Relaxed structures: YGeTaO6

The Ge and Ta atoms of YGeTaO6 were arranged in different patterns on the sites that they share. All patterns used one cell of 18 atoms with 4 of these sites, and the atoms and the lattice relaxed.

YGeTaO6 (P-31c), relaxed in HSE06 (VASP):
{"group": "P-31c", "cell": {"a": 5.09, "c": 9.721}, "sites": [["Ge", "2c", "1/3", "2/3", 0.25], ["O", "12i", 0.0128, 0.3702, 0.1411], ["Ta", "2d", "1/3", "2/3", 0.75], ["Y", "2b", 0, 0, 0]]}

YGeTaO6 (P-31c), relaxed in SCAN+rVV10 (VASP):
{"group": "P-31c", "cell": {"a": 5.093, "c": 9.651}, "sites": [["Ge", "2c", "1/3", "2/3", 0.25], ["O", "12i", 0.0125, 0.3705, 0.14], ["Ta", "2d", "1/3", "2/3", 0.75], ["Y", "2b", 0, 0, 0]]}

YGeTaO6 (P312), relaxed in HSE06 (VASP):
{"group": "P312", "cell": {"a": 5.088, "c": 4.868}, "sites": [["Ge", "1b", 0, 0, 0.5], ["O", "6l", 0.0241, 0.3209, 0.2824], ["Ta", "1d", "1/3", "2/3", 0.5], ["Y", "1e", "2/3", "1/3", 0]]}

YGeTaO6 (P312), relaxed in PBEsol (Quantum ESPRESSO):
{"group": "P312", "cell": {"a": 5.093, "c": 4.844}, "sites": [["Ge", "1b", 0, 0, 0.5], ["O", "6l", 0.0236, 0.3216, 0.2795], ["Ta", "1d", "1/3", "2/3", 0.5], ["Y", "1e", "2/3", "1/3", 0]]}

YGeTaO6 (P312), relaxed in SCAN+rVV10 (VASP):
{"group": "P312", "cell": {"a": 5.094, "c": 4.831}, "sites": [["Ge", "1b", 0, 0, 0.5], ["O", "6l", 0.3212, 0.0248, 0.7197], ["Ta", "1f", "2/3", "1/3", 0.5], ["Y", "1c", "1/3", "2/3", 0]]}

YGeTaO6 (P-31m), relaxed in PBEsol (Quantum ESPRESSO):
{"group": "P-31m", "cell": {"a": 5.107, "c": 9.695}, "sites": [["Ge", "2c", "1/3", "2/3", 0], ["O", "6k", 0, 0.3549, 0.3879], ["O", "6k", 0, 0.3713, 0.8921], ["Ta", "2d", "1/3", "2/3", 0.5], ["Y", "2e", 0, 0, 0.2214]]}

YGeTaO6 (P-31m), relaxed in r2SCAN (VASP):
{"group": "P-31m", "cell": {"a": 5.118, "c": 9.738}, "sites": [["Ge", "2c", "1/3", "2/3", 0], ["O", "6k", 0, 0.3555, 0.3884], ["O", "6k", 0, 0.3722, 0.8932], ["Ta", "2d", "1/3", "2/3", 0.5], ["Y", "2e", 0, 0, 0.2209]]}

YGeTaO6 (P-31m), relaxed in SCAN+rVV10 (VASP):
{"group": "P-31m", "cell": {"a": 5.106, "c": 9.661}, "sites": [["Ge", "2c", "1/3", "2/3", 0], ["O", "6k", 0, 0.3556, 0.3881], ["O", "6k", 0, 0.3726, 0.8924], ["Ta", "2d", "1/3", "2/3", 0.5], ["Y", "2e", 0, 0, 0.2216]]}
